Relaxed structures: CoNiSi2

In strained CoNiSi2, one Co atom in 8 was replaced by Al, Ir or Pt. All runs used one cell of 32 atoms, in which the atoms and the lattice normal to the strained plane relaxed.

CoNiSi2 (Pmmm), under -3.6% of biaxial strain in the (100) plane, relaxed in PBEsol (VASP):
{"group": "Pmmm", "cell": {"a": 2.673, "b": 2.969, "c": 5.345}, "sites": [["Co", "1c", 0, 0, 0.5], ["Ni", "1a", 0, 0, 0], ["Si", "2t", 0.5, 0.5, 0.2541]]}

Al substituting for Co in CoNiSi2 (Pmmm), under -3.6% of biaxial strain in the (100) plane, 1 in 8, relaxed in PBEsol (VASP):
{"group": "Fmmm", "cell": {"a": 10.689, "b": 10.692, "c": 12.301}, "sites": [["Al", "4a", 0, 0, 0], ["Co", "4b", 0, 0, 0.5], ["Co", "8c", 0, 0.25, 0.25], ["Co", "8h", 0, 0.2277, 0], ["Co", "8i", 0, 0, 0.2747], ["Ni", "8d", 0.25, 0, 0.25], ["Ni", "8e", 0.25, 0.25, 0], ["Ni", "8f", 0.25, 0.25, 0.25], ["Ni", "8g", 0.2403, 0, 0], ["Si", "32p", 0.123, 0.1285, 0.3813], ["Si", "32p", 0.1253, 0.1255, 0.1361]]}

Ir substituting for Co in CoNiSi2 (Pmmm), under -3.6% of biaxial strain in the (100) plane, 1 in 8, relaxed in PBEsol (VASP):
{"group": "Fmmm", "cell": {"a": 10.689, "b": 10.692, "c": 12.173}, "sites": [["Co", "4b", 0, 0, 0.5], ["Co", "8c", 0, 0.25, 0.25], ["Co", "8h", 0, 0.247, 0.5], ["Co", "8i", 0, 0, 0.2277], ["Ir", "4a", 0, 0, 0], ["Ni", "8d", 0.25, 0, 0.25], ["Ni", "8e", 0.25, 0.25, 0], ["Ni", "8f", 0.25, 0.25, 0.25], ["Ni", "8g", 0.2447, 0, 0.5], ["Si", "32p", 0.1199, 0.1212, 0.3724], ["Si", "32p", 0.1289, 0.1322, 0.1266]]}

Pt substituting for Co in CoNiSi2 (Pmmm), under -3.6% of biaxial strain in the (100) plane, 1 in 8, spin-polarized, relaxed in PBEsol (VASP):
{"group": "Fmmm", "cell": {"a": 10.689, "b": 10.692, "c": 12.226}, "sites": [["Co", "4b", 0, 0, 0.5], ["Co", "8c", 0, 0.25, 0.25], ["Co", "8h", 0, 0.2499, 0], ["Co", "8i", 0, 0, 0.2629], ["Ni", "8d", 0.25, 0, 0.25], ["Ni", "8e", 0.25, 0.25, 0], ["Ni", "8f", 0.25, 0.25, 0.25], ["Ni", "8g", 0.2488, 0, 0.5], ["Pt", "4a", 0, 0, 0], ["Si", "32p", 0.1234, 0.1258, 0.3775], ["Si", "32p", 0.1265, 0.1284, 0.132]]}
